Relaxed structures: TiSi2

In TiSi2, one Ti atom in 12 was replaced by Mg, V or Bi. All runs used one cell of 36 atoms, in which the atoms and the lattice relaxed.

Mg substituting for Ti in TiSi2 (Fddd), 1 in 12, relaxed in r2SCAN:
{"group": "C222", "cell": {"a": 8.586, "b": 14.335, "c": 8.258}, "sites": [["Mg", "2c", 0, 0.5, 0.5], ["Si", "4i", 0, 0, 0.3396], ["Si", "4j", 0, 0.5, 0.1511], ["Si", "4k", 0.25, 0.25, 0.5849], ["Si", "4k", 0.25, 0.25, 0.9106], ["Si", "8l", 0.0011, 0.1658, 0.8379], ["Si", "8l", 0.0027, 0.3283, 0.6681], ["Si", "8l", 0.243, 0.0844, 0.4071], ["Si", "8l", 0.2492, 0.4168, 0.0891], ["Ti", "2a", 0, 0, 0], ["Ti", "4g", 0, 0.3327, 0], ["Ti", "4h", 0, 0.167, 0.5], ["Ti", "4k", 0.25, 0.25, 0.2511], ["Ti", "8l", 0.2495, 0.4174, 0.7503]]}

Mg substituting for Ti in TiSi2 (Fddd), 1 in 12, relaxed in PBEsol:
{"group": "C222", "cell": {"a": 8.563, "b": 14.279, "c": 8.206}, "sites": [["Mg", "2c", 0, 0.5, 0.5], ["Si", "4i", 0, 0, 0.3383], ["Si", "4j", 0, 0.5, 0.1527], ["Si", "4k", 0.25, 0.25, 0.5838], ["Si", "4k", 0.25, 0.25, 0.912], ["Si", "8l", 0.001, 0.1657, 0.8368], ["Si", "8l", 0.0023, 0.3285, 0.6691], ["Si", "8l", 0.2432, 0.0845, 0.4085], ["Si", "8l", 0.2493, 0.4168, 0.0877], ["Ti", "2a", 0, 0, 0], ["Ti", "4g", 0, 0.3327, 0], ["Ti", "4h", 0, 0.1671, 0.5], ["Ti", "4k", 0.25, 0.25, 0.251], ["Ti", "8l", 0.2495, 0.4173, 0.7501]]}

Mg substituting for Ti in TiSi2 (Fddd), 1 in 12, relaxed in HSE06:
{"group": "C222", "cell": {"a": 8.545, "b": 14.3, "c": 8.259}, "sites": [["Mg", "2c", 0, 0.5, 0.5], ["Si", "4i", 0, 0, 0.3392], ["Si", "4j", 0, 0.5, 0.152], ["Si", "4k", 0.25, 0.25, 0.5839], ["Si", "4k", 0.25, 0.25, 0.9121], ["Si", "8l", 0.0012, 0.1657, 0.8368], ["Si", "8l", 0.0029, 0.3285, 0.6695], ["Si", "8l", 0.2427, 0.0844, 0.4073], ["Si", "8l", 0.2491, 0.4168, 0.0878], ["Ti", "2a", 0, 0, 0], ["Ti", "4g", 0, 0.3327, 0], ["Ti", "4h", 0, 0.1669, 0.5], ["Ti", "4k", 0.25, 0.25, 0.2516], ["Ti", "8l", 0.2495, 0.4175, 0.7504]]}

V substituting for Ti in TiSi2 (Fddd), 1 in 12, relaxed in r2SCAN:
{"group": "C222", "cell": {"a": 8.506, "b": 14.28, "c": 8.194}, "sites": [["Si", "4i", 0, 0, 0.3375], ["Si", "4j", 0, 0.5, 0.1677], ["Si", "4k", 0.25, 0.25, 0.5877], ["Si", "4k", 0.25, 0.25, 0.914], ["Si", "8l", 0.0003, 0.3343, 0.6617], ["Si", "8l", 0.0007, 0.167, 0.1623], ["Si", "8l", 0.2466, 0.4175, 0.4129], ["Si", "8l", 0.2495, 0.0832, 0.0883], ["Ti", "2a", 0, 0, 0], ["Ti", "4g", 0, 0.3338, 0], ["Ti", "4h", 0, 0.1665, 0.5], ["Ti", "4k", 0.25, 0.25, 0.2517], ["Ti", "8l", 0.2496, 0.0834, 0.7505], ["V", "2c", 0, 0.5, 0.5]]}

V substituting for Ti in TiSi2 (Fddd), 1 in 12, relaxed in PBEsol:
{"group": "C222", "cell": {"a": 8.485, "b": 14.227, "c": 8.149}, "sites": [["Si", "4i", 0, 0, 0.3363], ["Si", "4j", 0, 0.5, 0.1682], ["Si", "4k", 0.25, 0.25, 0.5865], ["Si", "4k", 0.25, 0.25, 0.915], ["Si", "8l", 0.0003, 0.3341, 0.6629], ["Si", "8l", 0.0006, 0.167, 0.1634], ["Si", "8l", 0.2468, 0.4174, 0.414], ["Si", "8l", 0.2495, 0.0832, 0.0871], ["Ti", "2a", 0, 0, 0], ["Ti", "4g", 0, 0.3338, 0], ["Ti", "4h", 0, 0.1665, 0.5], ["Ti", "4k", 0.25, 0.25, 0.2515], ["Ti", "8l", 0.2497, 0.0834, 0.7504], ["V", "2c", 0, 0.5, 0.5]]}

V substituting for Ti in TiSi2 (Fddd), 1 in 12, relaxed in HSE06:
{"group": "C222", "cell": {"a": 8.454, "b": 14.27, "c": 8.193}, "sites": [["Si", "4i", 0, 0, 0.3356], ["Si", "4j", 0, 0.5, 0.1697], ["Si", "4k", 0.25, 0.25, 0.5857], ["Si", "4k", 0.25, 0.25, 0.9157], ["Si", "8l", 0.0004, 0.3341, 0.6631], ["Si", "8l", 0.0008, 0.1669, 0.164], ["Si", "8l", 0.2464, 0.4176, 0.4144], ["Si", "8l", 0.2495, 0.0832, 0.0866], ["Ti", "2a", 0, 0, 0], ["Ti", "4g", 0, 0.3338, 0], ["Ti", "4h", 0, 0.1664, 0.5], ["Ti", "4k", 0.25, 0.25, 0.2517], ["Ti", "8l", 0.2497, 0.0833, 0.7506], ["V", "2c", 0, 0.5, 0.5]]}

Bi substituting for Ti in TiSi2 (Fddd), 1 in 12, relaxed in r2SCAN:
{"group": "C222", "cell": {"a": 8.702, "b": 14.381, "c": 8.374}, "sites": [["Bi", "2c", 0, 0.5, 0.5], ["Si", "4i", 0, 0, 0.3417], ["Si", "4j", 0, 0.5, 0.141], ["Si", "4k", 0.25, 0.25, 0.5805], ["Si", "4k", 0.25, 0.25, 0.9081], ["Si", "8l", 0.0023, 0.164, 0.8422], ["Si", "8l", 0.0093, 0.3186, 0.6825], ["Si", "8l", 0.2308, 0.0878, 0.3948], ["Si", "8l", 0.2484, 0.4171, 0.0898], ["Ti", "2a", 0, 0, 0], ["Ti", "4g", 0, 0.333, 0], ["Ti", "4h", 0, 0.1682, 0.5], ["Ti", "4k", 0.25, 0.25, 0.2489], ["Ti", "8l", 0.2499, 0.4178, 0.7511]]}

Bi substituting for Ti in TiSi2 (Fddd), 1 in 12, relaxed in PBEsol:
{"group": "C222", "cell": {"a": 8.676, "b": 14.33, "c": 8.298}, "sites": [["Bi", "2c", 0, 0.5, 0.5], ["Si", "4i", 0, 0, 0.34], ["Si", "4j", 0, 0.5, 0.1428], ["Si", "4k", 0.25, 0.25, 0.58], ["Si", "4k", 0.25, 0.25, 0.91], ["Si", "8l", 0.0022, 0.1639, 0.8402], ["Si", "8l", 0.0071, 0.3201, 0.6809], ["Si", "8l", 0.2318, 0.088, 0.3978], ["Si", "8l", 0.2488, 0.417, 0.0878], ["Ti", "2a", 0, 0, 0], ["Ti", "4g", 0, 0.333, 0], ["Ti", "4h", 0, 0.1684, 0.5], ["Ti", "4k", 0.25, 0.25, 0.2487], ["Ti", "8l", 0.2498, 0.4175, 0.7505]]}

Bi substituting for Ti in TiSi2 (Fddd), 1 in 12, relaxed in HSE06:
{"group": "C222", "cell": {"a": 8.667, "b": 14.331, "c": 8.358}, "sites": [["Bi", "2c", 0, 0.5, 0.5], ["Si", "4i", 0, 0, 0.3409], ["Si", "4j", 0, 0.5, 0.1417], ["Si", "4k", 0.25, 0.25, 0.5808], ["Si", "4k", 0.25, 0.25, 0.9097], ["Si", "8l", 0.0026, 0.1641, 0.8414], ["Si", "8l", 0.0078, 0.3199, 0.6813], ["Si", "8l", 0.2308, 0.0877, 0.3963], ["Si", "8l", 0.2487, 0.417, 0.0888], ["Ti", "2a", 0, 0, 0], ["Ti", "4g", 0, 0.3332, 0], ["Ti", "4h", 0, 0.1685, 0.5], ["Ti", "4k", 0.25, 0.25, 0.2498], ["Ti", "8l", 0.2497, 0.4179, 0.751]]}
